Relaxed structures: TaNb3Co4P4

Hydrostatic pressure was applied to TaNb3Co4P4. The atoms and the lattice relaxed at each pressure.

TaNb3Co4P4 (Pm), at 3 GPa, relaxed in r2SCAN (VASP):
{"group": "Pm", "cell": {"a": 6.077, "b": 3.561, "c": 6.882, "beta": 90.02}, "sites": [["Co", "1a", 0.3525, 0, 0.0612], ["Co", "1a", 0.8552, 0, 0.4397], ["Co", "1b", 0.145, 0.5, 0.5642], ["Co", "1b", 0.6482, 0.5, 0.9362], ["Nb", "1a", 0.4747, 0, 0.6719], ["Nb", "1b", 0.0247, 0.5, 0.1722], ["Nb", "1b", 0.5253, 0.5, 0.3276], ["P", "1a", 0.2208, 0, 0.3795], ["P", "1a", 0.7198, 0, 0.1204], ["P", "1b", 0.2797, 0.5, 0.8802], ["P", "1b", 0.7789, 0.5, 0.6194], ["Ta", "1a", 0.9751, 0, 0.8275]]}

TaNb3Co4P4 (Pm), at 3 GPa, relaxed in PBEsol (VASP):
{"group": "Pm", "cell": {"a": 6.04, "b": 3.554, "c": 6.853, "beta": 90.01}, "sites": [["Co", "1a", 0.3525, 0, 0.0612], ["Co", "1a", 0.8547, 0, 0.4394], ["Co", "1b", 0.1453, 0.5, 0.5638], ["Co", "1b", 0.6484, 0.5, 0.9367], ["Nb", "1a", 0.4748, 0, 0.6728], ["Nb", "1b", 0.0248, 0.5, 0.1731], ["Nb", "1b", 0.525, 0.5, 0.3266], ["P", "1a", 0.222, 0, 0.3794], ["P", "1a", 0.721, 0, 0.121], ["P", "1b", 0.2789, 0.5, 0.88], ["P", "1b", 0.7775, 0.5, 0.6193], ["Ta", "1a", 0.9751, 0, 0.8266]]}

TaNb3Co4P4 (Pm), at 6 GPa, relaxed in r2SCAN (VASP):
{"group": "Pm", "cell": {"a": 6.054, "b": 3.549, "c": 6.856, "beta": 90.02}, "sites": [["Co", "1a", 0.3526, 0, 0.0613], ["Co", "1a", 0.8552, 0, 0.4395], ["Co", "1b", 0.1451, 0.5, 0.5642], ["Co", "1b", 0.6481, 0.5, 0.9362], ["Nb", "1a", 0.4749, 0, 0.6721], ["Nb", "1b", 0.0246, 0.5, 0.1724], ["Nb", "1b", 0.5251, 0.5, 0.3275], ["P", "1a", 0.221, 0, 0.3795], ["P", "1a", 0.7199, 0, 0.1205], ["P", "1b", 0.2796, 0.5, 0.8802], ["P", "1b", 0.7788, 0.5, 0.6194], ["Ta", "1a", 0.9752, 0, 0.8273]]}

TaNb3Co4P4 (Pm), at 6 GPa, relaxed in PBEsol (VASP):
{"group": "Pm", "cell": {"a": 6.018, "b": 3.543, "c": 6.829, "beta": 90.01}, "sites": [["Co", "1a", 0.3525, 0, 0.0613], ["Co", "1a", 0.8547, 0, 0.4392], ["Co", "1b", 0.1454, 0.5, 0.5638], ["Co", "1b", 0.6483, 0.5, 0.9367], ["Nb", "1a", 0.4749, 0, 0.6729], ["Nb", "1b", 0.0247, 0.5, 0.1732], ["Nb", "1b", 0.5249, 0.5, 0.3266], ["P", "1a", 0.2221, 0, 0.3794], ["P", "1a", 0.7211, 0, 0.121], ["P", "1b", 0.2788, 0.5, 0.88], ["P", "1b", 0.7774, 0.5, 0.6193], ["Ta", "1a", 0.9752, 0, 0.8265]]}

TaNb3Co4P4 (Pm), at 9 GPa, relaxed in r2SCAN (VASP):
{"group": "Pm", "cell": {"a": 6.032, "b": 3.538, "c": 6.832, "beta": 90.02}, "sites": [["Co", "1a", 0.3527, 0, 0.0614], ["Co", "1a", 0.8551, 0, 0.4393], ["Co", "1b", 0.1452, 0.5, 0.5642], ["Co", "1b", 0.648, 0.5, 0.9363], ["Nb", "1a", 0.475, 0, 0.6722], ["Nb", "1b", 0.0245, 0.5, 0.1726], ["Nb", "1b", 0.525, 0.5, 0.3274], ["P", "1a", 0.2211, 0, 0.3795], ["P", "1a", 0.7201, 0, 0.1205], ["P", "1b", 0.2795, 0.5, 0.8802], ["P", "1b", 0.7787, 0.5, 0.6194], ["Ta", "1a", 0.9753, 0, 0.8272]]}

TaNb3Co4P4 (Pm), at 9 GPa, relaxed in PBEsol (VASP):
{"group": "Pm", "cell": {"a": 5.997, "b": 3.531, "c": 6.806, "beta": 90.01}, "sites": [["Co", "1a", 0.3526, 0, 0.0614], ["Co", "1a", 0.8546, 0, 0.4391], ["Co", "1b", 0.1454, 0.5, 0.5638], ["Co", "1b", 0.6483, 0.5, 0.9367], ["Nb", "1a", 0.475, 0, 0.673], ["Nb", "1b", 0.0246, 0.5, 0.1733], ["Nb", "1b", 0.5247, 0.5, 0.3265], ["P", "1a", 0.2222, 0, 0.3794], ["P", "1a", 0.7212, 0, 0.1211], ["P", "1b", 0.2788, 0.5, 0.88], ["P", "1b", 0.7773, 0.5, 0.6193], ["Ta", "1a", 0.9753, 0, 0.8264]]}
